Li6H2ClF3 (Cm)

Li6H2ClF3 was built from Na3HF2 (P-3m1) by replacing 25% of the F by Cl in an ordered pattern, then replacing Na by Li.

Method
The geometry is from HSE06 (our DFT code, 420 eV cutoff) under symmetry constraints. Single-point runs followed with the hybrid DD-r2SCANH+SOC (our DFT code). Values from r2SCAN (our DFT code) follow a separate relaxation.

Computing times, on virtual CPUs of a shared AMD EPYC server
Method | k-points | One run
HSE06 (our DFT code) | 5×3×5 | 75 s on 1 CPU
r2SCAN (our DFT code) | 9×6×9 | 1.8 min on 1 CPU
r2SCAN-L (VASP) | 9×6×9 | not given
r2SCAN+D3(BJ) (our DFT code) | 9×6×9 | 52 s on 1 CPU
DD-r2SCANH+SOC (our DFT code) | 5×3×5 | 4.6 min on 4 CPUs
HSE06+BSE (VASP) | 7×5×7 | not given
One run is the wall time to compute the 12-atom cell from scratch, at fixed geometry with those k-points, plus any analysis of its bands, orbitals and charges, which differs between methods. One run of DD-r2SCANH+SOC (our DFT code) leaves out the run for its permittivity. Semilocal runs correct the energies, forces and stresses of HSE06 (our DFT code) for a coarse k-mesh, and a single run's time leaves them out. The time of a method with +BSE in its name includes its semilocal bands and screening, but not the run whose gap it borrows.

DD-r2SCANH is a dielectric-dependent global hybrid on r2SCAN, whose share of exact exchange is 1/ε∞. By the cell's electronic permittivity in r2SCAN, 1/ε∞ is 39.2%. The HSE06 k-mesh is coarse, which can put its gap about 0.05 eV off.

Properties
Property | Method and value
Band gap (eV) | HSE06 gives 5.41, r2SCAN gives 5.16, DD-r2SCANH+SOC gives 7.46
Formation energy (eV/atom) | HSE06 gives −1.913, r2SCAN gives −1.991
Volume per atom (Å³) | HSE06 gives 10.15, r2SCAN gives 9.83
Bulk modulus (GPa) | HSE06 gives 31, r2SCAN gives 41
Harmonic-mean electron mass (m_e) | r2SCAN gives 0.716
Shear modulus (GPa) | HSE06 gives 22, r2SCAN gives 22

In HSE06 the gap is indirect. Excitons were added by the Bethe-Salpeter equation (HSE06+BSE, in VASP), on PBEsol bands moved rigidly to the gap of HSE06. In tests, such excitons' binding energies lay up to 35% above those of published calculations. The ions are held still. In a polar crystal their screening weakens the real binding, at times severalfold if it is well under 1 eV. The equation's k-mesh and limited bands can put its refractive index 5% off, or 10% near the absorption edge. HSE06's gap is often 1 to 3 eV too narrow in a wide-gap crystal, and about 1 eV in a thin film, which puts the excitons too low by as much, and an index up to 15% too high. In HSE06+BSE, the lowest direct exciton's binding energy is 0.85 eV, the lowest bright exciton's energy is 4.66 eV and the mean refractive index at 589 nm is 1.80. The binding energy counts from the smallest direct gap, and that exciton is dark or weak.

Stability
At 0 K, PBEsol in our DFT code finds no imaginary vibration at the zone centre.

Structure
data_Li6H2ClF3
_symmetry_space_group_name_H-M 'Cm'
_symmetry_Int_Tables_number 8
_cell_length_a 15.411
_cell_length_b 2.978
_cell_length_c 5.517
_cell_angle_alpha 90
_cell_angle_beta 105.84
_cell_angle_gamma 90
loop_
_atom_site_label
_atom_site_fract_x
_atom_site_fract_y
_atom_site_fract_z
H1 0.753 0 0.7472
H2 0.2559 0 0.2375
Cl1 0.0817 0 0.3989
F1 0.5755 0 0.8888
F2 0.9177 0 0.6158
F3 0.405 0 0.0419
Li1 0.9929 0 0.9768
Li2 0.4925 0 0.5603
Li3 0.3398 0 0.693
Li4 0.8326 0 0.1132
Li5 0.6956 0 0.3725
Li6 0.1579 0 0.854